Relaxed structures: InGa5PAs5

In InGa5PAs5, one As atom in 15 (site 4 of 5) was replaced by Si or S. All runs used one cell of 36 atoms, in which the atoms and the lattice relaxed.

InGa5PAs5 (P3m1), relaxed in PBEsol (VASP):
{"group": "P3m1", "cell": {"a": 4.024, "c": 19.777}, "sites": [["As", "1a", 0, 0, 0.6231], ["As", "1b", "1/3", "2/3", 0.2937], ["As", "1b", "1/3", "2/3", 0.788], ["As", "1c", "2/3", "1/3", 0.4584], ["As", "1c", "2/3", "1/3", 0.9518], ["Ga", "1a", 0, 0, 0.4992], ["Ga", "1b", "1/3", "2/3", 0.1696], ["Ga", "1b", "1/3", "2/3", 0.6641], ["Ga", "1c", "2/3", "1/3", 0.3345], ["Ga", "1c", "2/3", "1/3", 0.8287], ["In", "1a", 0, 0, 0.0052], ["P", "1a", 0, 0, 0.1337]]}

Si substituting for As (site 4 of 5) in InGa5PAs5 (P3m1), 1 in 15, relaxed in PBEsol (VASP):
{"group": "P31m", "cell": {"a": 6.957, "c": 19.788}, "sites": [["As", "1a", 0, 0, 0.2942], ["As", "2b", "1/3", "2/3", 0.2941], ["As", "2b", "1/3", "2/3", 0.7885], ["As", "3c", 0, 0.333, 0.4587], ["As", "3c", 0, 0.3361, 0.9501], ["As", "3c", 0, 0.6678, 0.6232], ["Ga", "1a", 0, 0, 0.1703], ["Ga", "1a", 0, 0, 0.6669], ["Ga", "2b", "1/3", "2/3", 0.17], ["Ga", "2b", "1/3", "2/3", 0.6643], ["Ga", "3c", 0, 0.3251, 0.8258], ["Ga", "3c", 0, 0.3333, 0.335], ["Ga", "3c", 0, 0.6661, 0.4998], ["In", "3c", 0, 0.6694, 0.0058], ["P", "3c", 0, 0.667, 0.1341], ["Si", "1a", 0, 0, 0.7873]]}

S substituting for As (site 4 of 5) in InGa5PAs5 (P3m1), 1 in 15, relaxed in PBEsol (VASP):
{"group": "P31m", "cell": {"a": 6.993, "c": 19.738}, "sites": [["As", "1a", 0, 0, 0.294], ["As", "2b", "1/3", "2/3", 0.2942], ["As", "2b", "1/3", "2/3", 0.7866], ["As", "3c", 0, 0.3298, 0.9519], ["As", "3c", 0, 0.3343, 0.459], ["As", "3c", 0, 0.667, 0.6236], ["Ga", "1a", 0, 0, 0.1692], ["Ga", "1a", 0, 0, 0.6631], ["Ga", "2b", "1/3", "2/3", 0.1697], ["Ga", "2b", "1/3", "2/3", 0.6624], ["Ga", "3c", 0, 0.3335, 0.3344], ["Ga", "3c", 0, 0.3345, 0.8294], ["Ga", "3c", 0, 0.6683, 0.4983], ["In", "3c", 0, 0.6641, 0.006], ["P", "3c", 0, 0.666, 0.1342], ["S", "1a", 0, 0, 0.7879]]}
